Relaxed structures: In5AlNP5

In In5AlNP5, one N atom in 4 was replaced by C or O. All runs used one cell of 48 atoms, in which the atoms and the lattice relaxed.

In5AlNP5 (P1), relaxed in r2SCAN:
48
Lattice="-2.3186 8.0162 6.5675 2.3198 8.0147 -6.5652 -10.4597 -2.0046 -0.0084" pbc="T T T"
P -4.845 4.006 -4.096
P -8.037 6.011 -4.074
P -1.119 6.011 -4.057
P -4.844 8.014 -4.095
P -1.119 10.019 -4.056
In -2.433 4.007 -3.339
Al -5.848 6.01 -3.268
In -2.433 8.014 -3.339
Al -5.847 10.018 -3.267
In -9.239 4.006 -3.04
In -9.238 8.014 -3.04
P -5.866 2.004 -0.912
P -5.866 6.011 -0.911
P -5.866 10.019 -0.911
N -9.284 -0.001 -0.829
N -9.284 4.007 -0.828
P -2.199 4.008 -0.841
N -9.284 8.015 -0.827
P -2.199 8.016 -0.84
N -9.283 12.022 -0.827
P -2.199 12.023 -0.84
In -7.213 0 -0.101
In -10.205 2.003 -0.129
In -7.212 4.007 -0.1
In -10.204 6.011 -0.128
In -7.212 8.015 -0.1
In -10.204 10.018 -0.127
In -7.212 12.023 -0.099
In -3.458 2.004 0.006
In -3.458 6.012 0.006
In -3.457 10.019 0.007
In -3.457 14.027 0.008
P -10.357 2.004 2.492
P -7.164 4.007 2.471
P -10.357 6.011 2.492
P -3.439 6.012 2.51
P -7.164 8.015 2.471
P -10.356 10.019 2.493
P -3.438 10.019 2.51
In -4.752 4.008 3.227
In -4.752 8.015 3.227
Al -8.167 6.011 3.299
Al -8.167 10.019 3.299
In -11.558 4.007 3.526
In -11.558 8.015 3.527
P -8.185 6.012 5.655
P -4.518 8.016 5.726
In -12.523 6.011 6.438

In5AlNP5 (P1), relaxed in PBEsol:
48
Lattice="-2.3085 7.9845 6.5427 2.3102 7.982 -6.5391 -10.4144 -1.9969 -0.0082" pbc="T T T"
P -4.825 3.99 -4.085
P -8.009 5.986 -4.061
P -4.824 7.981 -4.084
P -1.113 5.986 -4.037
P -1.112 9.978 -4.036
In -2.426 3.99 -3.329
Al -5.821 5.985 -3.253
In -2.426 7.982 -3.329
Al -5.821 9.977 -3.252
In -9.198 3.99 -3.026
In -9.197 7.981 -3.025
P -5.836 1.995 -0.901
P -5.836 5.987 -0.9
P -5.836 9.979 -0.899
N -9.247 -0.001 -0.823
N -9.246 3.991 -0.822
P -2.189 3.992 -0.841
N -9.246 7.982 -0.821
P -2.189 7.984 -0.84
N -9.245 11.974 -0.82
P -2.188 11.975 -0.839
In -7.18 -0.001 -0.102
In -10.159 1.994 -0.129
In -7.18 3.991 -0.101
In -10.158 5.986 -0.128
In -7.179 7.983 -0.101
In -10.158 9.978 -0.127
In -7.179 11.974 -0.1
In -3.439 1.996 0.009
In -3.439 5.988 0.01
In -3.439 9.979 0.011
In -3.438 13.971 0.012
P -10.319 1.995 2.479
P -7.134 3.991 2.456
P -10.318 5.987 2.479
P -3.422 5.987 2.504
P -7.134 7.983 2.456
P -10.318 9.979 2.48
P -3.422 9.979 2.505
In -4.736 3.991 3.211
In -4.735 7.983 3.212
Al -8.131 5.987 3.288
Al -8.13 9.978 3.289
In -11.507 3.991 3.515
In -11.507 7.983 3.516
P -8.145 5.988 5.641
P -4.498 7.985 5.701
In -12.468 5.987 6.413

C substituting for N in In5AlNP5 (P1), 1 in 4, relaxed in r2SCAN:
48
Lattice="-2.3188 7.9899 6.556 2.3207 8.0009 -6.5687 -10.5004 -2 -0.02" pbc="T T T"
P -4.863 3.994 -4.107
P -8.062 5.999 -4.113
P -1.122 6.006 -4.055
P -4.861 7.998 -4.105
P -1.12 9.999 -4.086
In -2.453 4.001 -3.352
Al -5.877 5.997 -3.281
In -2.452 8.012 -3.335
Al -5.878 10 -3.283
In -9.266 7.998 -3.054
In -9.268 4.012 -3.045
P -5.907 2.002 -0.928
P -5.876 5.989 -0.923
P -5.866 9.994 -0.925
N -9.324 -0.001 -0.839
N -9.329 3.992 -0.841
P -2.2 3.987 -0.848
C -9.317 7.995 -0.85
P -2.217 7.976 -0.83
N -9.321 11.997 -0.846
P -2.211 12.019 -0.837
In -10.233 6.04 -0.151
In -10.23 9.953 -0.156
In -7.255 0.003 -0.108
In -10.234 2.008 -0.149
In -7.259 4.009 -0.116
In -7.245 7.996 -0.125
In -7.249 11.979 -0.125
In -3.507 1.999 -0.021
In -3.492 5.98 -0.009
In -3.471 10.004 -0.02
In -3.506 14.004 -0.013
P -10.382 1.992 2.45
P -7.184 3.999 2.457
P -10.401 5.979 2.482
P -3.436 5.985 2.507
P -7.165 7.991 2.463
P -10.404 10.003 2.475
P -3.434 9.989 2.498
In -4.775 3.99 3.227
In -4.766 7.991 3.221
Al -8.203 6.002 3.281
Al -8.206 9.984 3.27
In -11.584 3.98 3.518
In -11.582 7.991 3.507
P -8.225 5.992 5.641
P -4.52 7.99 5.724
In -12.55 5.977 6.414

C substituting for N in In5AlNP5 (P1), 1 in 4, relaxed in PBEsol:
48
Lattice="-2.3082 7.9548 6.529 2.3097 7.9649 -6.5408 -10.4551 -1.9909 -0.0213" pbc="T T T"
P -4.844 3.976 -4.096
P -8.035 5.974 -4.099
P -4.84 7.962 -4.093
P -1.111 9.954 -4.066
P -1.116 5.98 -4.034
In -2.446 3.984 -3.342
Al -5.852 5.97 -3.265
In -2.444 7.978 -3.323
Al -5.853 9.955 -3.267
In -9.229 3.994 -3.031
In -9.227 7.962 -3.039
P -5.88 1.994 -0.919
P -5.848 5.964 -0.911
P -5.836 9.949 -0.912
N -9.287 -0.001 -0.835
N -9.293 3.977 -0.836
P -2.189 3.969 -0.848
P -2.203 7.94 -0.828
C -9.277 7.96 -0.845
N -9.284 11.941 -0.841
P -2.198 11.967 -0.835
In -10.189 1.999 -0.151
In -10.186 6.014 -0.154
In -10.183 9.908 -0.159
In -7.224 0.003 -0.109
In -7.228 3.992 -0.118
In -7.214 7.961 -0.127
In -7.218 11.925 -0.126
In -3.491 1.99 -0.019
In -3.474 5.953 -0.006
In -3.451 9.96 -0.017
In -3.49 13.942 -0.01
P -10.344 1.982 2.435
P -7.154 3.982 2.441
P -7.133 7.956 2.444
P -10.364 5.952 2.464
P -3.418 5.958 2.5
P -3.417 9.945 2.491
P -10.367 9.959 2.457
In -4.757 3.971 3.211
In -4.747 7.956 3.205
Al -8.168 5.976 3.267
Al -8.172 9.939 3.256
In -11.533 3.962 3.504
In -11.53 7.956 3.494
P -8.186 5.966 5.623
P -4.5 7.955 5.698
In -12.495 5.951 6.385

O substituting for N in In5AlNP5 (P1), 1 in 4, relaxed in r2SCAN:
48
Lattice="-2.3039 8.1 6.5444 2.3435 8.1379 -6.5771 -10.4502 -2.0553 0.0081" pbc="T T T"
P -4.842 4.061 -4.083
P -1.119 6.071 -4.059
P -4.821 8.106 -4.092
P -8.051 6.087 -4.044
P -1.109 10.145 -4.037
In -2.426 4.058 -3.319
Al -5.847 6.088 -3.273
In -2.396 8.1 -3.342
Al -5.803 10.141 -3.282
In -9.218 4.013 -3.054
In -9.189 8.181 -3.093
O -9.068 8.638 -0.973
P -5.85 2.001 -0.901
P -5.943 6.082 -0.913
P -5.778 10.172 -0.922
N -9.254 -0.074 -0.841
N -9.259 3.819 -0.846
P -2.221 4.044 -0.816
P -2.218 8.071 -0.833
N -9.209 12.245 -0.836
P -2.137 12.182 -0.848
In -10.182 1.87 -0.153
In -7.188 -0.026 -0.096
In -7.198 4 -0.097
In -7.148 8.188 -0.107
In -10.142 10.349 -0.133
In -7.131 12.191 -0.119
In -3.445 2.009 0.021
In -10.283 5.585 -0.044
In -3.514 6.059 -0.009
In -3.368 10.156 0.007
In -3.401 14.201 -0.024
P -10.331 2.029 2.462
P -7.147 4.028 2.472
P -10.345 6.032 2.508
P -3.44 6.073 2.502
P -7.163 8.099 2.457
P -10.322 10.106 2.465
P -3.439 10.128 2.507
In -4.733 4.05 3.229
In -4.736 8.096 3.22
Al -8.138 6.052 3.275
Al -8.137 10.13 3.285
In -11.541 4.025 3.533
In -11.535 8.077 3.489
P -8.148 6.068 5.634
P -4.501 8.092 5.724
In -12.478 6.075 6.429

O substituting for N in In5AlNP5 (P1), 1 in 4, relaxed in PBEsol:
48
Lattice="-2.2953 8.0692 6.519 2.3276 8.1023 -6.5483 -10.4013 -2.0424 0.0051" pbc="T T T"
P -4.823 4.047 -4.073
P -4.805 8.075 -4.081
P -1.114 6.047 -4.039
P -8.022 6.062 -4.034
P -1.109 10.105 -4.018
In -2.42 4.042 -3.31
Al -5.821 6.065 -3.26
In -2.393 8.067 -3.334
Al -5.782 10.1 -3.266
In -9.153 8.142 -3.078
In -9.176 4.001 -3.042
P -5.818 1.995 -0.891
P -5.909 6.058 -0.903
O -9.062 8.554 -0.947
P -5.757 10.129 -0.91
N -9.213 -0.067 -0.838
N -9.218 3.819 -0.843
P -2.208 4.032 -0.816
P -2.208 8.047 -0.835
P -2.136 12.135 -0.848
N -9.174 12.198 -0.833
In -10.134 1.873 -0.154
In -7.154 -0.022 -0.1
In -7.162 3.988 -0.099
In -7.121 8.148 -0.106
In -10.102 10.306 -0.133
In -7.103 12.143 -0.12
In -3.424 2.004 0.022
In -10.232 5.588 -0.05
In -3.491 6.04 -0.008
In -3.357 10.117 0.01
In -3.388 14.147 -0.019
P -10.292 2.024 2.449
P -7.134 8.07 2.445
P -7.117 4.013 2.457
P -10.303 6.017 2.492
P -3.424 6.052 2.493
P -10.284 10.07 2.453
P -3.426 10.089 2.501
In -4.715 4.037 3.21
In -4.721 8.066 3.204
Al -8.099 6.031 3.263
Al -8.1 10.095 3.274
In -11.488 4.015 3.515
In -11.484 8.051 3.475
P -8.108 6.048 5.618
P -4.48 8.065 5.698
In -12.42 6.057 6.401
